Relaxed structures: RhAg4

A uniaxial stress strained RhAg4 along [001]. Positive strain is tensile. The atoms and the rest of the lattice relaxed, so that the only stress is the imposed one.

RhAg4 (I4/m), relaxed in MS0 (VASP):
{"group": "I4/m", "cell": {"a": 6.321, "c": 4.045}, "sites": [["Ag", "8h", 0.1018, 0.7024, 0.5], ["Rh", "2a", 0, 0, 0]]}

RhAg4 (I4/m), relaxed in HISS (our DFT code):
{"group": "I4/m", "cell": {"a": 6.419, "c": 4.053}, "sites": [["Ag", "8h", 0.1015, 0.7032, 0.5], ["Rh", "2a", 0, 0, 0]]}

RhAg4 (I4/m), relaxed in BLYP (SIESTA):
{"group": "I4/m", "cell": {"a": 6.579, "c": 4.228}, "sites": [["Ag", "8h", 0.1022, 0.7034, 0.5], ["Rh", "2a", 0, 0, 0]]}

RhAg4 (I4/m), -2.4% uniaxial strain along [001], relaxed in r2SCAN (our DFT code):
{"group": "I4/m", "cell": {"a": 6.429, "c": 3.972}, "sites": [["Ag", "8h", 0.1015, 0.7026, 0.5], ["Rh", "2a", 0, 0, 0]]}

RhAg4 (I4/m), -2.4% uniaxial strain along [001], relaxed in PBEsol (our DFT code):
{"group": "I4/m", "cell": {"a": 6.359, "c": 3.931}, "sites": [["Ag", "8h", 0.1015, 0.7021, 0.5], ["Rh", "2a", 0, 0, 0]]}

RhAg4 (I4/m), -2.4% uniaxial strain along [001], relaxed in MS0 (VASP):
{"group": "I4/m", "cell": {"a": 6.389, "c": 3.948}, "sites": [["Ag", "8h", 0.1017, 0.7025, 0.5], ["Rh", "2a", 0, 0, 0]]}

RhAg4 (I4/m), -2.4% uniaxial strain along [001], relaxed in HSE06 (our DFT code):
{"group": "I4/m", "cell": {"a": 6.485, "c": 3.962}, "sites": [["Ag", "8h", 0.1016, 0.7032, 0.5], ["Rh", "2a", 0, 0, 0]]}

RhAg4 (I4/m), -2.4% uniaxial strain along [001], relaxed in BLYP (SIESTA):
{"group": "I4/m", "cell": {"a": 6.649, "c": 4.127}, "sites": [["Ag", "8h", 0.1016, 0.7037, 0.5], ["Rh", "2a", 0, 0, 0]]}

RhAg4 (I4/m), -1.2% uniaxial strain along [001], relaxed in r2SCAN (our DFT code):
{"group": "I4/m", "cell": {"a": 6.394, "c": 4.021}, "sites": [["Ag", "8h", 0.1015, 0.7026, 0.5], ["Rh", "2a", 0, 0, 0]]}

RhAg4 (I4/m), -1.2% uniaxial strain along [001], relaxed in PBEsol (our DFT code):
{"group": "I4/m", "cell": {"a": 6.325, "c": 3.979}, "sites": [["Ag", "8h", 0.1014, 0.7021, 0.5], ["Rh", "2a", 0, 0, 0]]}

RhAg4 (I4/m), -1.2% uniaxial strain along [001], relaxed in MS0 (VASP):
{"group": "I4/m", "cell": {"a": 6.354, "c": 3.997}, "sites": [["Ag", "8h", 0.1018, 0.7024, 0.5], ["Rh", "2a", 0, 0, 0]]}

RhAg4 (I4/m), -1.2% uniaxial strain along [001], relaxed in HSE06 (our DFT code):
{"group": "I4/m", "cell": {"a": 6.449, "c": 4.011}, "sites": [["Ag", "8h", 0.1016, 0.7031, 0.5], ["Rh", "2a", 0, 0, 0]]}

RhAg4 (I4/m), -1.2% uniaxial strain along [001], relaxed in BLYP (SIESTA):
{"group": "I4/m", "cell": {"a": 6.613, "c": 4.178}, "sites": [["Ag", "8h", 0.1018, 0.7035, 0.5], ["Rh", "2a", 0, 0, 0]]}

RhAg4 (I4/m), +1.2% uniaxial strain along [001], relaxed in r2SCAN (our DFT code):
{"group": "I4/m", "cell": {"a": 6.331, "c": 4.119}, "sites": [["Ag", "8h", 0.1016, 0.7026, 0.5], ["Rh", "2a", 0, 0, 0]]}

RhAg4 (I4/m), +1.2% uniaxial strain along [001], relaxed in PBEsol (our DFT code):
{"group": "I4/m", "cell": {"a": 6.263, "c": 4.076}, "sites": [["Ag", "8h", 0.1014, 0.7021, 0.5], ["Rh", "2a", 0, 0, 0]]}

RhAg4 (I4/m), +1.2% uniaxial strain along [001], relaxed in MS0 (VASP):
{"group": "I4/m", "cell": {"a": 6.293, "c": 4.094}, "sites": [["Ag", "8h", 0.1019, 0.7024, 0.5], ["Rh", "2a", 0, 0, 0]]}

RhAg4 (I4/m), +1.2% uniaxial strain along [001], relaxed in HSE06 (our DFT code):
{"group": "I4/m", "cell": {"a": 6.385, "c": 4.108}, "sites": [["Ag", "8h", 0.1017, 0.703, 0.5], ["Rh", "2a", 0, 0, 0]]}

RhAg4 (I4/m), +1.2% uniaxial strain along [001], relaxed in BLYP (SIESTA):
{"group": "I4/m", "cell": {"a": 6.546, "c": 4.279}, "sites": [["Ag", "8h", 0.1024, 0.7033, 0.5], ["Rh", "2a", 0, 0, 0]]}

RhAg4 (I4/m), +2.4% uniaxial strain along [001], relaxed in r2SCAN (our DFT code):
{"group": "I4/m", "cell": {"a": 6.302, "c": 4.168}, "sites": [["Ag", "8h", 0.1016, 0.7026, 0.5], ["Rh", "2a", 0, 0, 0]]}

RhAg4 (I4/m), +2.4% uniaxial strain along [001], relaxed in PBEsol (our DFT code):
{"group": "I4/m", "cell": {"a": 6.235, "c": 4.124}, "sites": [["Ag", "8h", 0.1014, 0.7021, 0.5], ["Rh", "2a", 0, 0, 0]]}

RhAg4 (I4/m), +2.4% uniaxial strain along [001], relaxed in MS0 (VASP):
{"group": "I4/m", "cell": {"a": 6.263, "c": 4.143}, "sites": [["Ag", "8h", 0.1019, 0.7024, 0.5], ["Rh", "2a", 0, 0, 0]]}

RhAg4 (I4/m), +2.4% uniaxial strain along [001], relaxed in HSE06 (our DFT code):
{"group": "I4/m", "cell": {"a": 6.356, "c": 4.157}, "sites": [["Ag", "8h", 0.1017, 0.703, 0.5], ["Rh", "2a", 0, 0, 0]]}

RhAg4 (I4/m), +2.4% uniaxial strain along [001], relaxed in HISS (our DFT code):
{"group": "I4/m", "cell": {"a": 6.358, "c": 4.15}, "sites": [["Ag", "8h", 0.1015, 0.7031, 0.5], ["Rh", "2a", 0, 0, 0]]}

RhAg4 (I4/m), +2.4% uniaxial strain along [001], relaxed in BLYP (SIESTA):
{"group": "I4/m", "cell": {"a": 6.515, "c": 4.33}, "sites": [["Ag", "8h", 0.1025, 0.7032, 0.5], ["Rh", "2a", 0, 0, 0]]}

RhAg4 (I4/m), +2.4% uniaxial strain along [001], other dimensions held, relaxed in r2SCAN (our DFT code):
{"group": "I4/m", "cell": {"a": 6.361, "c": 4.168}, "sites": [["Ag", "8h", 0.1018, 0.7029, 0.5], ["Rh", "2a", 0, 0, 0]]}

RhAg4 (I4/m), +2.4% uniaxial strain along [001], other dimensions held, relaxed in PBEsol (our DFT code):
{"group": "I4/m", "cell": {"a": 6.293, "c": 4.124}, "sites": [["Ag", "8h", 0.1016, 0.7024, 0.5], ["Rh", "2a", 0, 0, 0]]}

RhAg4 (I4/m), +2.4% uniaxial strain along [001], other dimensions held, relaxed in MS0 (VASP):
{"group": "I4/m", "cell": {"a": 6.321, "c": 4.143}, "sites": [["Ag", "8h", 0.1022, 0.7028, 0.5], ["Rh", "2a", 0, 0, 0]]}

RhAg4 (I4/m), +2.4% uniaxial strain along [001], other dimensions held, relaxed in HSE06 (our DFT code):
{"group": "I4/m", "cell": {"a": 6.416, "c": 4.157}, "sites": [["Ag", "8h", 0.1019, 0.7034, 0.5], ["Rh", "2a", 0, 0, 0]]}

RhAg4 (I4/m), +2.4% uniaxial strain along [001], other dimensions held, relaxed in BLYP (SIESTA):
{"group": "I4/m", "cell": {"a": 6.579, "c": 4.33}, "sites": [["Ag", "8h", 0.1027, 0.7036, 0.5], ["Rh", "2a", 0, 0, 0]]}
